Relaxed structures: PdNi

Films of PdNi with (11-20) faces were cut to different thicknesses. Each has the bulk's composition, and bare surfaces. Indices refer to the conventional cell of the ordered crystal (R-3m). On the cubic axes of the simpler crystal in which Ni and Pd aren't told apart, (11-20) is of the type {110}. The in-plane lattice was held at the bulk's, and all atoms relaxed.

The (11-20) surface of PdNi (R-3m), 9.4 Å film, spin-polarized, relaxed in PBE (VASP):
14
Lattice="4.513 0.0018 0 -1.6133 4.3836 0 0 0 21.0954" pbc="T T F"
Pd -0.807 2.192 6.472
Ni 2.256 0.001 6.826
Pd 0 0 7.792
Ni 1.45 2.193 7.876
Pd -0.807 2.192 9.184
Ni 2.256 0.001 9.269
Pd 0 0 10.548
Ni 1.45 2.193 10.548
Ni 2.256 0.001 11.826
Pd -0.807 2.192 11.911
Ni 1.45 2.193 13.219
Pd 0 0 13.303
Ni 2.256 0.001 14.269
Pd -0.807 2.192 14.624
